Relaxed structures: Mg2Cd3Se3Te2

In Mg2Cd3Se3Te2, every Mg atom was replaced by Be, Sn or Hg. Each began in the structure of Mg2Cd3Se3Te2, and the atoms and the lattice relaxed within its symmetry.

Be2Cd3Se3Te2 (R3m), relaxed in PBEsol (VASP):
{"group": "R3m", "cell": {"a": 4.146, "c": 51.742}, "sites": [["Be", "3a", 0, 0, 0.0026], ["Be", "3a", 0, 0, 0.7936], ["Cd", "3a", 0, 0, 0.1948], ["Cd", "3a", 0, 0, 0.3978], ["Cd", "3a", 0, 0, 0.6071], ["Se", "3a", 0, 0, 0.3473], ["Se", "3a", 0, 0, 0.7512], ["Se", "3a", 0, 0, 0.9604], ["Te", "3a", 0, 0, 0.1414], ["Te", "3a", 0, 0, 0.5538]]}

Sn2Cd3Se3Te2 (R3m), unstable to distortion according to a learned potential, relaxed in PBEsol (VASP):
{"group": "R3m", "cell": {"a": 4.391, "c": 60.578}, "sites": [["Cd", "3a", 0, 0, 0.3993], ["Cd", "3a", 0, 0, 0.6022], ["Cd", "3a", 0, 0, 0.7971], ["Se", "3a", 0, 0, 0.0527], ["Se", "3a", 0, 0, 0.2557], ["Se", "3a", 0, 0, 0.6468], ["Sn", "3a", 0, 0, 0.0013], ["Sn", "3a", 0, 0, 0.2041], ["Te", "3a", 0, 0, 0.4465], ["Te", "3a", 0, 0, 0.8442]]}

Hg2Cd3Se3Te2 (R3m), relaxed in PBEsol (VASP):
{"group": "R3m", "cell": {"a": 4.436, "c": 54.242}, "sites": [["Cd", "3a", 0, 0, 0.3953], ["Cd", "3a", 0, 0, 0.6012], ["Cd", "3a", 0, 0, 0.8001], ["Hg", "3a", 0, 0, 0.2048], ["Hg", "3a", 0, 0, 0.9983], ["Se", "3a", 0, 0, 0.0476], ["Se", "3a", 0, 0, 0.2537], ["Se", "3a", 0, 0, 0.65], ["Te", "3a", 0, 0, 0.4473], ["Te", "3a", 0, 0, 0.8517]]}
